Computed properties of WMoRu2 (I4/mmm)

This crystal was built from WMoRh2 (I4/mmm) by replacing Rh by Ru.

Our DFT code relaxed the cell in r2SCAN, with our DFT code's soft PAW datasets, plane waves to 500 eV, Gaussian smearing of 0.1 eV. A copy was also relaxed with PBEsol (our DFT code).

Computing times, on virtual CPUs of a shared AMD EPYC server
Method | k-points | One run
r2SCAN (our DFT code) | 13×13×13 | 36 s on 1 CPU
PBEsol (our DFT code) | 13×13×13 | 22 s on 1 CPU
LAK (VASP) | 13×13×13 | not given
rMS-RPBEl (VASP) | 13×13×13 | not given
HSE06 (our DFT code) | 11×11×11 | 40 s on 8 CPUs
RPA@r2SCAN (VASP) | n/a | not given
One run is the wall time to compute the 4-atom cell from scratch, at fixed geometry with those k-points, plus any analysis of its bands, orbitals and charges, which differs between methods. The RPA's time for a cell covers about twenty starts of its program, on the primitive cell and several k-meshes, which count as one run.

The plasma energy is the unscreened one, from the bands' slopes on the Fermi surface, which was sampled on a fine grid of its own, and not on the k-mesh. It is not the plasmon's energy, which is shifted by transitions between bands. Among metals that have been measured, Drude fits to optical data mostly come within 10% of such values for simple and noble metals. They are up to about 40% lower for transition metals and their compounds, and lower still for strongly correlated ones. The mean over directions is a root mean square. Spin-orbit coupling can matter with W: in tests on metals with 5d elements, it lowered the plasma energy by 5% typically and 17% at most. The resistivity is only the part that phonons cause in a perfect, ordered crystal, by the Boltzmann equation with harmonic phonons and no thermal expansion. In tests, half of 74 compounds measured 1.1 to 2 times r2SCAN's value, or 1.2 to 2.1 times PBEsol's, in part from their defects. A quarter measured more, carbides often several times as much, and a few about a third less than was computed. Spin-orbit coupling is left out, and can matter with W: in tests with Ta, W, Re, Ir and Pt, leaving it out put the resistivity 4 to 36% low. The mean over directions is the inverse of the mean conductivity, and is near a polycrystal's value.

data_WMoRu2
_symmetry_space_group_name_H-M 'I4/mmm'
_symmetry_Int_Tables_number 139
_cell_length_a 3.92
_cell_length_b 3.92
_cell_length_c 7.625
_cell_angle_alpha 90
_cell_angle_beta 90
_cell_angle_gamma 90
loop_
_atom_site_label
_atom_site_fract_x
_atom_site_fract_y
_atom_site_fract_z
Mo1 0 0 0.5
Ru1 0 0.5 0.25
W1 0 0 0

At 0 K, r2SCAN finds an imaginary vibration in a supercell of 500 atoms, which may only come from too few k-points, though PBEsol finds no imaginary vibration in a supercell of 500 atoms. In r2SCAN it is unstable against its elements. The RPA's numerical error is about 5 meV per atom in a crystal with a clear gap and 15 in one without, or at times three times that, so it doesn't resolve smaller differences. In RPA@r2SCAN (VASP), at the r2SCAN geometry, this crystal's formation energy from the elements is 0.075 eV/atom.

Method | Formation energy (eV/atom) | Volume per atom (Å³) | Resistivity from phonons at 300 K (mean over directions), in μΩ cm | Drude plasma energy (mean over directions), in eV
r2SCAN | 0.080 | 14.65 | n/a | 8.59
PBEsol | 0.059 | 14.44 | 13.3 | 8.69

It has no band gap in r2SCAN, and the states at the Fermi level are mainly Ru d and Mo d. It has none in HSE06 either.